Li3Ga2AlSO5 (P1)

Li3Ga2AlSO5 was modelled from Li3Ga2AlO6 (C2/m; itself made from LiGaO2 by substitution) by replacing 16.7% of the O by S in an ordered pattern.

Method
The geometry is from PBEsol (Quantum ESPRESSO, 50 Ry cutoff). Single-point runs followed with the hybrid PBE0@PBE (GPAW). Values from the machine-learned potential SevenNet-0 follow a separate relaxation.

Computing times, on virtual CPUs of a shared server
Method | k-points | One run
PBEsol (Quantum ESPRESSO) | 6×6×6 | 4.1 min on 8 CPUs
PBE0@PBE (GPAW) | 4×4×3 | not given
SevenNet-0 | n/a | under 1 s on 1 CPU
One run is the wall time to compute the 12-atom cell from scratch, at fixed geometry with those k-points, plus any analysis of its bands, orbitals and charges, which differs between methods.

The formation energy's elemental references include the S8 molecule.

Structure
The crystal is triclinic (P1). Its primitive cell in extended XYZ format, in Å:
12
Lattice="2.5903 -4.5823 0.1087 2.5237 4.5458 0.0454 -1.5551 -0.0219 4.992" pbc="T T T"
Li 3.227 -3.074 0.363
Li 2.454 3.444 0.07
Li 2.472 -0.458 0.106
S 3.401 1.485 1.137
O -0.083 1.454 3.506
O 3.5 -1.494 1.566
O -0.014 -1.435 3.592
O 0.849 -0.017 1.503
O 2.63 -0.095 3.643
Al 1.739 4.457 2.546
Ga 1.705 1.481 2.762
Ga 1.772 -1.501 2.563

Properties
Property | Method and value
Band gap (eV) | PBEsol gives 3.09, PBE0@PBE gives 5.25
Formation energy (eV/atom) | PBEsol gives −1.995, SevenNet-0 gives −1.949
Volume per atom (Å³) | PBEsol gives 9.80, SevenNet-0 gives 10.15
Bulk modulus (GPa) | SevenNet-0 gives 108

In PBEsol the gap is indirect; the valence edge is mainly S p and O p.

Stability
At 0 K, SevenNet-0 finds no imaginary vibration at the zone centre. Its PBEsol energy of mixing from Li3Ga2AlO6 and Li3Ga2AlS6 in the C2/m structure is +96 meV/atom.